Relaxed structures: InAlO3

Films of InAlO3 with (100) faces were cut to different thicknesses. Each has the bulk's composition, and bare surfaces. Indices refer to the conventional cell of the ordered crystal (Pnma). The in-plane lattice was held at the bulk's, and all atoms relaxed.

InAlO3 (Pnma), relaxed in HSE06:
{"group": "Pnma", "cell": {"a": 5.229, "b": 7.388, "c": 5.042}, "sites": [["Al", "4a", 0, 0, 0], ["In", "4c", 0.0558, 0.25, 0.4812], ["O", "4c", 0.0455, 0.75, 0.1126], ["O", "8d", 0.2007, 0.5595, 0.6975]]}

InAlO3 (Pnma), relaxed in PBEsol:
{"group": "Pnma", "cell": {"a": 5.245, "b": 7.402, "c": 5.062}, "sites": [["Al", "4a", 0, 0, 0], ["In", "4c", 0.0554, 0.25, 0.4816], ["O", "4c", 0.045, 0.75, 0.1117], ["O", "8d", 0.2006, 0.5589, 0.6972]]}

InAlO3 (Pnma), relaxed in r2SCAN:
{"group": "Pnma", "cell": {"a": 5.242, "b": 7.387, "c": 5.054}, "sites": [["Al", "4a", 0, 0, 0], ["In", "4c", 0.0562, 0.25, 0.4817], ["O", "4c", 0.0443, 0.75, 0.1113], ["O", "8d", 0.2006, 0.5587, 0.6972]]}

The (100) surface of InAlO3 (Pnma), 5.2 Å film, relaxed in HSE06:
20
Lattice="7.3877 0 0 0 5.0421 0 0 0 17.7269" pbc="T T F"
O 3.815 3.521 6.653
O 7.267 3.521 6.653
In 1.847 2.711 7.281
O 5.541 0.404 7.432
In 5.541 2.485 7.395
Al 3.757 4.909 7.825
Al 7.324 4.909 7.825
O 1.847 4.645 8.008
O 0.354 1.574 8.303
O 3.34 1.574 8.303
O 4.048 4.095 9.424
O 7.033 4.095 9.424
O 5.541 2.124 9.719
Al 0.064 2.388 9.902
Al 3.63 2.388 9.902
O 1.847 2.925 10.294
In 1.847 5.006 10.332
In 5.541 0.19 10.446
O 0.121 1 11.074
O 3.573 1 11.074

The (100) surface of InAlO3 (Pnma), 5.2 Å film, relaxed in PBEsol:
20
Lattice="7.4021 0 0 0 5.0618 0 0 0 17.7269" pbc="T T F"
O 3.825 3.536 6.634
O 7.279 3.536 6.634
In 1.851 2.717 7.279
O 5.552 0.396 7.434
In 5.552 2.493 7.406
Al 3.766 4.928 7.815
Al 7.337 4.928 7.815
O 1.851 4.675 7.989
O 0.343 1.581 8.3
O 3.358 1.581 8.3
O 4.044 4.112 9.427
O 7.059 4.112 9.427
O 5.552 2.144 9.738
Al 0.065 2.397 9.912
Al 3.636 2.397 9.912
O 1.851 2.927 10.293
In 1.851 5.024 10.32
In 5.552 0.186 10.448
O 0.124 1.005 11.093
O 3.577 1.005 11.093

The (100) surface of InAlO3 (Pnma), 5.2 Å film, relaxed in r2SCAN:
20
Lattice="7.3869 0 0 0 5.0543 0 0 0 17.7269" pbc="T T F"
O 3.815 3.532 6.643
O 7.266 3.532 6.643
In 1.847 2.711 7.271
O 5.54 0.395 7.439
In 5.54 2.489 7.405
Al 3.755 4.923 7.817
Al 7.325 4.923 7.817
O 1.847 4.663 7.99
O 0.344 1.579 8.306
O 3.35 1.579 8.306
O 4.037 4.106 9.421
O 7.043 4.106 9.421
O 5.54 2.136 9.737
Al 0.062 2.396 9.91
Al 3.632 2.396 9.91
O 1.847 2.922 10.288
In 1.847 5.017 10.322
In 5.54 0.184 10.456
O 0.121 1.005 11.084
O 3.572 1.005 11.084

The (100) surface of InAlO3 (Pnma), 7.9 Å film, relaxed in HSE06:
30
Lattice="7.3877 0 0 0 5.0421 0 0 0 20.3495" pbc="T T F"
O 3.832 3.432 6.661
O 7.249 3.432 6.661
O 5.541 0.484 7.287
In 1.847 2.655 7.383
In 5.541 2.536 7.523
O 1.847 4.704 7.709
Al 3.814 4.933 7.695
Al 7.267 4.933 7.695
O 0.383 1.523 8.498
O 3.311 1.523 8.498
O 4.109 4.067 9.242
O 6.973 4.067 9.242
In 1.847 0.087 9.839
O 5.541 1.975 10.003
Al 0 2.521 10.175
Al 3.694 2.521 10.175
O 1.847 3.068 10.347
In 5.541 4.955 10.51
O 0.415 0.975 11.108
O 3.279 0.975 11.108
O 4.077 3.519 11.852
O 7.005 3.519 11.852
O 5.541 0.338 12.64
Al 0.12 0.109 12.655
Al 3.573 0.109 12.655
In 1.847 2.506 12.827
In 5.541 2.387 12.967
O 1.847 4.558 13.062
O 0.138 1.61 13.688
O 3.555 1.61 13.688

The (100) surface of InAlO3 (Pnma), 7.9 Å film, relaxed in PBEsol:
30
Lattice="7.4021 0 0 0 5.0618 0 0 0 20.3495" pbc="T T F"
O 3.843 3.437 6.646
O 7.26 3.437 6.646
O 5.552 0.483 7.27
In 1.851 2.663 7.371
In 5.552 2.545 7.557
O 1.851 4.734 7.679
Al 3.823 4.953 7.679
Al 7.28 4.953 7.679
O 0.381 1.528 8.505
O 3.32 1.528 8.505
O 4.117 4.082 9.236
O 6.986 4.082 9.236
In 1.851 0.089 9.83
O 5.552 1.982 9.996
Al 0 2.531 10.175
Al 3.701 2.531 10.175
O 1.851 3.079 10.354
In 5.552 4.972 10.519
O 0.416 0.98 11.113
O 3.285 0.98 11.113
O 4.082 3.534 11.845
O 7.021 3.534 11.845
Al 0.122 0.109 12.671
Al 3.579 0.109 12.671
O 5.552 0.327 12.67
In 1.851 2.517 12.793
In 5.552 2.398 12.978
O 1.851 4.578 13.079
O 0.142 1.624 13.703
O 3.559 1.624 13.703

The (100) surface of InAlO3 (Pnma), 7.9 Å film, relaxed in r2SCAN:
30
Lattice="7.3869 0 0 0 5.0543 0 0 0 20.3495" pbc="T T F"
O 3.834 3.432 6.654
O 7.246 3.432 6.654
O 5.54 0.475 7.284
In 1.847 2.654 7.359
In 5.54 2.535 7.559
O 1.847 4.72 7.689
Al 3.812 4.942 7.682
Al 7.268 4.942 7.682
O 0.38 1.524 8.504
O 3.314 1.524 8.504
O 4.103 4.075 9.235
O 6.977 4.075 9.235
In 1.847 0.091 9.831
O 5.54 1.982 9.995
Al 0 2.527 10.175
Al 3.693 2.527 10.175
O 1.847 3.072 10.354
In 5.54 4.964 10.518
O 0.41 0.98 11.114
O 3.284 0.98 11.114
O 4.073 3.531 11.846
O 7.007 3.531 11.846
Al 0.119 0.113 12.668
Al 3.575 0.113 12.668
O 5.54 0.335 12.661
In 1.847 2.519 12.79
In 5.54 2.4 12.991
O 1.847 4.58 13.065
O 0.141 1.622 13.696
O 3.552 1.622 13.696

The (100) surface of InAlO3 (Pnma), 10.5 Å film, relaxed in HSE06:
40
Lattice="7.3877 0 0 0 5.0421 0 0 0 22.9721" pbc="T T F"
O 3.823 3.434 6.667
O 7.258 3.434 6.667
O 5.541 0.485 7.262
In 1.847 2.665 7.398
In 5.541 2.535 7.49
O 1.847 4.71 7.735
Al 3.816 4.937 7.707
Al 7.265 4.937 7.707
O 0.388 1.526 8.514
O 3.306 1.526 8.514
O 4.115 4.088 9.249
O 6.966 4.088 9.249
In 1.847 0.109 9.877
O 5.541 1.949 9.907
Al 3.757 2.506 10.138
Al 7.324 2.506 10.138
O 1.847 3.066 10.311
In 5.541 4.972 10.563
O 0.428 0.995 11.191
O 3.266 0.995 11.191
O 4.122 3.516 11.781
O 6.96 3.516 11.781
In 1.847 2.451 12.409
O 5.541 0.545 12.661
Al 0.063 5.027 12.834
Al 3.63 5.027 12.834
In 5.541 2.63 13.095
O 1.847 4.47 13.066
O 0.421 1.567 13.724
O 3.273 1.567 13.724
O 4.082 4.047 14.458
O 7 4.047 14.458
O 5.541 2.189 15.238
Al 0.122 2.416 15.265
Al 3.571 2.416 15.265
In 1.847 0.014 15.482
In 5.541 0.144 15.574
O 1.847 3.006 15.711
O 0.129 0.913 16.305
O 3.565 0.913 16.305

The (100) surface of InAlO3 (Pnma), 10.5 Å film, relaxed in PBEsol:
40
Lattice="7.4021 0 0 0 5.0618 0 0 0 22.9721" pbc="T T F"
O 3.835 3.436 6.648
O 7.268 3.436 6.648
O 5.552 0.48 7.242
In 1.851 2.672 7.384
In 5.552 2.54 7.519
O 1.851 4.739 7.694
Al 3.824 4.955 7.684
Al 7.279 4.955 7.684
O 0.388 1.528 8.517
O 3.313 1.528 8.517
O 4.119 4.106 9.241
O 6.984 4.106 9.241
In 1.851 0.116 9.86
O 5.552 1.965 9.893
Al 3.758 2.521 10.139
Al 7.345 2.521 10.139
O 1.851 3.081 10.306
In 5.552 4.997 10.554
O 0.427 1 11.194
O 3.274 1 11.194
O 4.128 3.531 11.778
O 6.975 3.531 11.778
In 1.851 2.466 12.419
O 5.552 0.55 12.667
Al 0.057 5.051 12.833
Al 3.644 5.051 12.833
In 5.552 2.646 13.112
O 1.851 4.496 13.079
O 0.418 1.575 13.731
O 3.283 1.575 13.731
O 4.089 4.059 14.455
O 7.014 4.059 14.455
O 5.552 2.208 15.278
Al 0.123 2.424 15.288
Al 3.578 2.424 15.288
In 1.851 0.009 15.453
In 5.552 0.141 15.588
O 1.851 3.011 15.73
O 0.134 0.905 16.324
O 3.567 0.905 16.324

The (100) surface of InAlO3 (Pnma), 10.5 Å film, relaxed in r2SCAN:
40
Lattice="7.3869 0 0 0 5.0543 0 0 0 22.9721" pbc="T T F"
O 3.825 3.435 6.656
O 7.255 3.435 6.656
O 5.54 0.477 7.257
In 1.847 2.665 7.375
In 5.54 2.536 7.522
O 1.847 4.729 7.705
Al 3.813 4.947 7.689
Al 7.267 4.947 7.689
O 0.385 1.527 8.517
O 3.309 1.527 8.517
O 4.109 4.098 9.239
O 6.972 4.098 9.239
In 1.847 0.115 9.862
O 5.54 1.964 9.902
Al 3.751 2.518 10.139
Al 7.329 2.518 10.139
O 1.847 3.074 10.307
In 5.54 4.989 10.557
O 0.423 1 11.194
O 3.27 1 11.194
O 4.117 3.527 11.779
O 6.964 3.527 11.779
In 1.847 2.462 12.415
O 5.54 0.547 12.666
Al 0.058 5.045 12.833
Al 3.636 5.045 12.833
In 5.54 2.642 13.11
O 1.847 4.491 13.07
O 0.415 1.571 13.734
O 3.278 1.571 13.734
O 4.078 4.054 14.455
O 7.002 4.054 14.455
O 5.54 2.201 15.268
Al 0.12 2.42 15.283
Al 3.574 2.42 15.283
In 1.847 0.009 15.45
In 5.54 0.138 15.598
O 1.847 3.004 15.715
O 0.132 0.907 16.316
O 3.561 0.907 16.316
